Crystal record: RbCsAg3AuSb2 (Cm)

RbCsAg3AuSb2 was derived from RbKAu4P2 (I-4) by replacing K by Cs, then replacing 75% of the Au by Ag in an ordered pattern, then replacing P by Sb.

How was it computed?
The DFT code relaxed the cell in r2SCAN, with the DFT code's soft PAW datasets, plane waves to 500 eV, Gaussian smearing of 0.02 eV. A copy was also relaxed with the hybrid HSE06 and PBEsol.

Computing times, on virtual CPUs of a shared AMD EPYC server
Method | k-points | One run
r2SCAN | 5×5×5 | 2.7 min on 1 CPU
PBEsol | 5×5×5 | 82 s on 1 CPU
r2SCAN+SOC | 5×5×5 | 3.3 min on 2 CPUs
HSE06 | 3×3×3 | 86 s on 2 CPUs
HISS+SOC | 3×3×3 | 2.9 min on 12 CPUs
One run is the wall time to compute the 8-atom cell from scratch, at fixed geometry with those k-points, plus any analysis of its bands, orbitals and charges, which differs between methods. Semilocal runs correct the energies, forces and stresses of HSE06 and HISS+SOC for a coarse k-mesh, and a single run's time leaves them out.

Spin-orbit coupling is left out of the properties listed below, though the crystal holds Sb. The HSE06 k-mesh is coarse, which can put its gap about 0.05 eV off.

What does the calculation predict?
Property | r2SCAN | HSE06 | PBEsol
Band gap (eV) | 0.91 | 1.42 | 0.60
Formation energy (eV/atom) | −0.222 | −0.242 | −0.110
Volume per atom (Å³) | 37.76 | 39.27 | 36.47
Bulk modulus (GPa) | n/a | 21 | 26
Harmonic-mean electron mass (m_e) | 0.328 | 0.314 | 0.313
Harmonic-mean hole mass (m_e) | 0.35 | n/a | 0.26

In r2SCAN the gap is indirect. The machine-learned potential MACE-MPA-0 has no result, as it relaxes the parent to another structure.

What is known of its stability?
At 0 K, r2SCAN finds a vibration that is very soft or unstable, though PBEsol finds no imaginary vibration at the zone centre.

Where are the atoms?
data_RbCsAg3AuSb2
_symmetry_space_group_name_H-M 'Cm'
_symmetry_Int_Tables_number 8
_cell_length_a 17.979
_cell_length_b 5.858
_cell_length_c 5.911
_cell_angle_alpha 90
_cell_angle_beta 103.94
_cell_angle_gamma 90
loop_
_atom_site_label
_atom_site_fract_x
_atom_site_fract_y
_atom_site_fract_z
Sb1 0.4994 0 0.5311
Sb2 0.7497 0 0.2174
Cs1 0.2441 0 0.7261
Rb1 0.0084 0 0.0315
Ag1 0.375 0.2508 0.3717
Au1 0.6244 0 0.3744
Ag2 0.6238 0 0.876